Relaxed structures: TiCu2

In TiCu2, every Ti atom was replaced by Mo or Ta. Each began in the structure of TiCu2, and the atoms and the lattice relaxed within its symmetry.

TiCu2 (Cmcm), relaxed in optPBE-vdW (VASP):
{"group": "Cmcm", "cell": {"a": 8.022, "b": 4.578, "c": 4.446}, "sites": [["Cu", "8g", 0.172, 0.3045, 0.25], ["Ti", "4c", 0, 0.2127, 0.75]]}

TiCu2 (Cmcm), relaxed in r2SCAN+SOC (our DFT code):
{"group": "Cmcm", "cell": {"a": 7.914, "b": 4.525, "c": 4.375}, "sites": [["Cu", "8g", 0.1731, 0.309, 0.25], ["Ti", "4c", 0, 0.2121, 0.75]]}

TiCu2 (Cmcm), relaxed in HSEsol (our DFT code):
{"group": "Cmcm", "cell": {"a": 7.882, "b": 4.476, "c": 4.368}, "sites": [["Cu", "8g", 0.1729, 0.3011, 0.25], ["Ti", "4c", 0, 0.2163, 0.75]]}

TaCu2 (started in I4/mmm), relaxed in r2SCAN+SOC (our DFT code):
{"group": "Fmmm", "cell": {"a": 3.929, "b": 3.934, "c": 10.621}, "sites": [["Cu", "8i", 0, 0, 0.3215], ["Ta", "4a", 0, 0, 0]]}

MoCu2 (Cmcm), held on the lattice of TiCu2, relaxed in r2SCAN (our DFT code):
{"group": "Cmcm", "cell": {"a": 7.915, "b": 4.525, "c": 4.376}, "sites": [["Cu", "8g", 0.1718, 0.349, 0.25], ["Mo", "4c", 0, 0.1518, 0.75]]}

MoCu2 (Cmcm), held on the lattice of TiCu2, relaxed in PBEsol (our DFT code):
{"group": "Cmcm", "cell": {"a": 7.858, "b": 4.51, "c": 4.348}, "sites": [["Cu", "8g", 0.1712, 0.3477, 0.25], ["Mo", "4c", 0, 0.1529, 0.75]]}

MoCu2 (Cmcm), held on the lattice of TiCu2, relaxed in optPBE-vdW (VASP):
{"group": "Cmcm", "cell": {"a": 8.022, "b": 4.578, "c": 4.446}, "sites": [["Cu", "8g", 0.1708, 0.349, 0.25], ["Mo", "4c", 0, 0.1495, 0.75]]}

MoCu2 (Cmcm), held on the lattice of TiCu2, relaxed in r2SCAN+SOC (our DFT code):
{"group": "Cmcm", "cell": {"a": 7.914, "b": 4.525, "c": 4.375}, "sites": [["Cu", "8g", 0.1718, 0.349, 0.25], ["Mo", "4c", 0, 0.1518, 0.75]]}

MoCu2 (Cmcm), held on the lattice of TiCu2, relaxed in HSE06 (our DFT code):
{"group": "Cmcm", "cell": {"a": 7.983, "b": 4.519, "c": 4.419}, "sites": [["Cu", "8g", 0.1711, 0.3508, 0.25], ["Mo", "4c", 0, 0.1456, 0.75]]}

MoCu2 (Cmcm), held on the lattice of TiCu2, relaxed in HSEsol (our DFT code):
{"group": "Cmcm", "cell": {"a": 7.882, "b": 4.478, "c": 4.365}, "sites": [["Cu", "8g", 0.1714, 0.3506, 0.25], ["Mo", "4c", 0, 0.1473, 0.75]]}
